Relaxed structures: Al2SiO5

In Al2SiO5, one Al atom in 8 (site 2 of 4) was replaced by Mg, Zn or Sn. All runs used one cell of 32 atoms, in which the atoms and the lattice relaxed.

Al2SiO5 (P-1), relaxed in PBE (VASP):
{"group": "P-1", "cell": {"a": 5.636, "b": 7.205, "c": 7.935, "alpha": 73.99, "beta": 89.9, "gamma": 78.87}, "sites": [["Al", "2i", 0.0496, 0.2971, 0.3012], ["Al", "2i", 0.1651, 0.888, 0.9174], ["Al", "2i", 0.3597, 0.0998, 0.6137], ["Al", "2i", 0.4581, 0.675, 0.704], ["O", "2i", 0.0448, 0.2739, 0.5452], ["O", "2i", 0.0654, 0.2824, 0.0653], ["O", "2i", 0.1284, 0.89, 0.1465], ["O", "2i", 0.1817, 0.8768, 0.686], ["O", "2i", 0.244, 0.502, 0.7699], ["O", "2i", 0.2446, 0.4987, 0.2764], ["O", "2i", 0.3323, 0.109, 0.8471], ["O", "2i", 0.361, 0.1223, 0.37], ["O", "2i", 0.4279, 0.7187, 0.4447], ["O", "2i", 0.4663, 0.7095, 0.9468], ["Si", "2i", 0.189, 0.7092, 0.3315], ["Si", "2i", 0.2932, 0.2961, 0.9351]]}

Mg substituting for Al (site 2 of 4) in Al2SiO5 (P-1), 1 in 8, spin-polarized, relaxed in PBE (VASP):
32
Lattice="5.6879 0.0048 -0.0236 1.4079 7.1044 0.0134 -0.029 2.2611 7.6611" pbc="T T T"
O 3.442 2.172 0.404
Si 5.022 5.152 0.439
O 0.784 2.152 0.49
Al 4.922 0.984 0.625
O 5.097 6.674 1.033
O 1.99 6.642 1.15
O 4.992 4.089 1.728
O 2.084 4.176 2.097
Al 0.695 2.81 2.31
Al 3.536 2.974 2.265
O 4.881 1.662 2.352
Si 2.046 5.772 2.579
O 2.176 1.787 2.842
Mg 4.865 7.258 2.917
O 3.375 6.043 3.481
O 6.469 6.152 3.511
O 0.624 3.206 4.19
O 3.651 3.243 4.252
Al 2.183 2.08 4.696
O 4.815 7.673 4.926
Si 5.016 3.585 5.108
Al 6.353 6.596 5.323
O 2.227 7.789 5.271
Al 3.517 6.388 5.376
O 4.973 5.197 5.534
O 2.072 5.311 5.919
O 2.012 2.69 6.483
O 5.117 2.727 6.525
Al 2.157 8.379 7.039
O 6.314 7.188 7.135
Si 2.058 4.21 7.162
O 3.606 7.164 7.254

Zn substituting for Al (site 2 of 4) in Al2SiO5 (P-1), 1 in 8, spin-polarized, relaxed in PBE (VASP):
32
Lattice="5.7041 -0.0014 -0.0109 1.4041 7.1211 -0.007 -0.0144 2.2416 7.6247" pbc="T T T"
O 3.447 2.175 0.403
Si 5.028 5.149 0.442
O 0.783 2.163 0.483
Al 4.932 1.001 0.628
O 5.09 6.692 1.023
O 1.996 6.654 1.124
O 5 4.094 1.722
O 2.098 4.174 2.069
O 4.9 1.667 2.349
Al 0.696 2.83 2.286
Al 3.548 2.965 2.258
Si 2.066 5.774 2.529
O 2.184 1.787 2.836
Zn 4.891 7.222 2.899
O 3.384 6.025 3.467
O 6.509 6.126 3.498
O 0.622 3.212 4.167
O 3.66 3.231 4.244
Al 2.153 2.114 4.665
O 4.847 7.661 4.877
Si 5.024 3.576 5.094
O 2.251 7.779 5.227
Al 6.408 6.533 5.311
Al 3.528 6.364 5.358
O 4.993 5.191 5.516
O 2.086 5.296 5.889
O 2.024 2.675 6.453
O 5.135 2.704 6.504
Al 2.169 8.39 6.98
Si 2.078 4.193 7.134
O 6.329 7.193 7.088
O 3.643 7.172 7.186

Sn substituting for Al (site 2 of 4) in Al2SiO5 (P-1), 1 in 8, relaxed in PBE (VASP):
32
Lattice="5.7582 -0.0054 -0.0443 1.4124 7.1845 0.0025 -0.0611 2.2808 7.7421" pbc="T T T"
O 3.456 2.192 0.411
Si 5.104 5.173 0.356
Al 4.996 1.064 0.545
O 0.797 2.177 0.497
O 5.235 6.743 0.805
O 2.049 6.686 1.184
O 5.042 4.179 1.705
O 2.086 4.204 2.089
O 4.941 1.732 2.311
Al 0.677 2.903 2.321
Al 3.571 3.049 2.267
Si 2.028 5.784 2.585
O 2.155 1.881 2.903
Sn 4.817 7.263 2.865
O 3.288 5.996 3.609
O 6.547 6.149 3.551
O 0.594 3.261 4.233
O 3.69 3.249 4.29
Al 2.151 2.165 4.774
O 4.837 7.722 4.98
Si 5.056 3.623 5.142
O 2.235 7.864 5.341
Al 6.43 6.601 5.399
Al 3.517 6.444 5.51
O 5.001 5.241 5.581
O 2.063 5.356 6.004
O 1.998 2.729 6.557
O 5.187 2.765 6.56
Al 2.154 8.468 7.114
Si 2.04 4.252 7.243
O 6.384 7.219 7.171
O 3.627 7.225 7.304
